Relaxed structures: PdIn

Biaxial strain was applied to PdIn in the (110) plane. Positive strain is tensile. The atoms and the rest of the lattice relaxed, so that the only stress is the imposed one.

PdIn (Pm-3m), relaxed in optB86b-vdW (VASP):
{"group": "Pm-3m", "cell": {"a": 3.275}, "sites": [["In", "1b", 0.5, 0.5, 0.5], ["Pd", "1a", 0, 0, 0]]}

PdIn (Pm-3m), relaxed in GAM (VASP):
{"group": "Pm-3m", "cell": {"a": 3.33}, "sites": [["In", "1b", 0.5, 0.5, 0.5], ["Pd", "1a", 0, 0, 0]]}

PdIn (Pm-3m), relaxed in SCAN (VASP):
{"group": "Pm-3m", "cell": {"a": 3.255}, "sites": [["In", "1b", 0.5, 0.5, 0.5], ["Pd", "1a", 0, 0, 0]]}

PdIn (Pm-3m), relaxed in LDA (SIESTA):
{"group": "Pm-3m", "cell": {"a": 3.231}, "sites": [["In", "1b", 0.5, 0.5, 0.5], ["Pd", "1a", 0, 0, 0]]}

PdIn (Pm-3m), +1.2% biaxial strain in the (110) plane, relaxed in r2SCAN (VASP):
{"group": "Cmmm", "cell": {"a": 4.566, "b": 4.683, "c": 3.311}, "sites": [["In", "2c", 0, 0.5, 0.5], ["Pd", "2a", 0, 0, 0]]}

PdIn (Pm-3m), +1.2% biaxial strain in the (110) plane, relaxed in PBEsol (GPAW):
{"group": "Cmmm", "cell": {"a": 4.527, "b": 4.643, "c": 3.283}, "sites": [["In", "2c", 0, 0.5, 0.5], ["Pd", "2a", 0, 0, 0]]}

PdIn (Pm-3m), +1.2% biaxial strain in the (110) plane, relaxed in optB86b-vdW (VASP):
{"group": "Cmmm", "cell": {"a": 4.569, "b": 4.687, "c": 3.314}, "sites": [["In", "2c", 0, 0.5, 0.5], ["Pd", "2a", 0, 0, 0]]}

PdIn (Pm-3m), +1.2% biaxial strain in the (110) plane, relaxed in GAM (VASP):
{"group": "Cmmm", "cell": {"a": 4.671, "b": 4.766, "c": 3.37}, "sites": [["In", "2c", 0, 0.5, 0.5], ["Pd", "2a", 0, 0, 0]]}

PdIn (Pm-3m), +1.2% biaxial strain in the (110) plane, relaxed in LDA (SIESTA):
{"group": "Cmmm", "cell": {"a": 4.512, "b": 4.624, "c": 3.27}, "sites": [["In", "2c", 0, 0.5, 0.5], ["Pd", "2a", 0, 0, 0]]}

PdIn (Pm-3m), +2.4% biaxial strain in the (110) plane, relaxed in r2SCAN (VASP):
{"group": "Cmmm", "cell": {"a": 4.516, "b": 4.738, "c": 3.35}, "sites": [["In", "2c", 0, 0.5, 0.5], ["Pd", "2a", 0, 0, 0]]}

PdIn (Pm-3m), +2.4% biaxial strain in the (110) plane, relaxed in PBEsol (GPAW):
{"group": "Cmmm", "cell": {"a": 4.475, "b": 4.698, "c": 3.322}, "sites": [["In", "2c", 0, 0.5, 0.5], ["Pd", "2a", 0, 0, 0]]}

PdIn (Pm-3m), +2.4% biaxial strain in the (110) plane, relaxed in optB86b-vdW (VASP):
{"group": "Cmmm", "cell": {"a": 4.512, "b": 4.742, "c": 3.353}, "sites": [["In", "2c", 0, 0.5, 0.5], ["Pd", "2a", 0, 0, 0]]}

PdIn (Pm-3m), +2.4% biaxial strain in the (110) plane, relaxed in GAM (VASP):
{"group": "Cmmm", "cell": {"a": 4.638, "b": 4.822, "c": 3.41}, "sites": [["In", "2c", 0, 0.5, 0.5], ["Pd", "2a", 0, 0, 0]]}

PdIn (Pm-3m), +2.4% biaxial strain in the (110) plane, relaxed in LDA (SIESTA):
{"group": "Cmmm", "cell": {"a": 4.455, "b": 4.679, "c": 3.308}, "sites": [["In", "2c", 0, 0.5, 0.5], ["Pd", "2a", 0, 0, 0]]}

PdIn (Pm-3m), +3.6% biaxial strain in the (110) plane, relaxed in r2SCAN (VASP):
{"group": "Cmmm", "cell": {"a": 4.457, "b": 4.794, "c": 3.39}, "sites": [["In", "2c", 0, 0.5, 0.5], ["Pd", "2a", 0, 0, 0]]}

PdIn (Pm-3m), +3.6% biaxial strain in the (110) plane, relaxed in PBEsol (GPAW):
{"group": "Cmmm", "cell": {"a": 4.418, "b": 4.753, "c": 3.361}, "sites": [["In", "2c", 0, 0.5, 0.5], ["Pd", "2a", 0, 0, 0]]}

PdIn (Pm-3m), +3.6% biaxial strain in the (110) plane, relaxed in optB86b-vdW (VASP):
{"group": "Cmmm", "cell": {"a": 4.453, "b": 4.798, "c": 3.393}, "sites": [["In", "2c", 0, 0.5, 0.5], ["Pd", "2a", 0, 0, 0]]}

PdIn (Pm-3m), +3.6% biaxial strain in the (110) plane, relaxed in GAM (VASP):
{"group": "Cmmm", "cell": {"a": 4.6, "b": 4.879, "c": 3.45}, "sites": [["In", "2c", 0, 0.5, 0.5], ["Pd", "2a", 0, 0, 0]]}

PdIn (Pm-3m), +3.6% biaxial strain in the (110) plane, relaxed in SCAN (VASP):
{"group": "Cmmm", "cell": {"a": 4.42, "b": 4.769, "c": 3.372}, "sites": [["In", "2c", 0, 0.5, 0.5], ["Pd", "2a", 0, 0, 0]]}

PdIn (Pm-3m), +3.6% biaxial strain in the (110) plane, relaxed in LDA (SIESTA):
{"group": "Cmmm", "cell": {"a": 4.397, "b": 4.734, "c": 3.347}, "sites": [["In", "2c", 0, 0.5, 0.5], ["Pd", "2a", 0, 0, 0]]}

PdIn (Pm-3m), +3.6% biaxial strain in the (110) plane, other dimensions held, relaxed in r2SCAN (VASP):
{"group": "Cmmm", "cell": {"a": 4.627, "b": 4.794, "c": 3.39}, "sites": [["In", "2c", 0, 0.5, 0.5], ["Pd", "2a", 0, 0, 0]]}

PdIn (Pm-3m), +3.6% biaxial strain in the (110) plane, other dimensions held, relaxed in PBEsol (GPAW):
{"group": "Cmmm", "cell": {"a": 4.588, "b": 4.753, "c": 3.361}, "sites": [["In", "2c", 0, 0.5, 0.5], ["Pd", "2a", 0, 0, 0]]}

PdIn (Pm-3m), +3.6% biaxial strain in the (110) plane, other dimensions held, relaxed in optB86b-vdW (VASP):
{"group": "Cmmm", "cell": {"a": 4.631, "b": 4.798, "c": 3.393}, "sites": [["In", "2c", 0, 0.5, 0.5], ["Pd", "2a", 0, 0, 0]]}

PdIn (Pm-3m), +3.6% biaxial strain in the (110) plane, other dimensions held, relaxed in GAM (VASP):
{"group": "Cmmm", "cell": {"a": 4.709, "b": 4.879, "c": 3.45}, "sites": [["In", "2c", 0, 0.5, 0.5], ["Pd", "2a", 0, 0, 0]]}

PdIn (Pm-3m), +3.6% biaxial strain in the (110) plane, other dimensions held, relaxed in LDA (SIESTA):
{"group": "Cmmm", "cell": {"a": 4.569, "b": 4.734, "c": 3.347}, "sites": [["In", "2c", 0, 0.5, 0.5], ["Pd", "2a", 0, 0, 0]]}
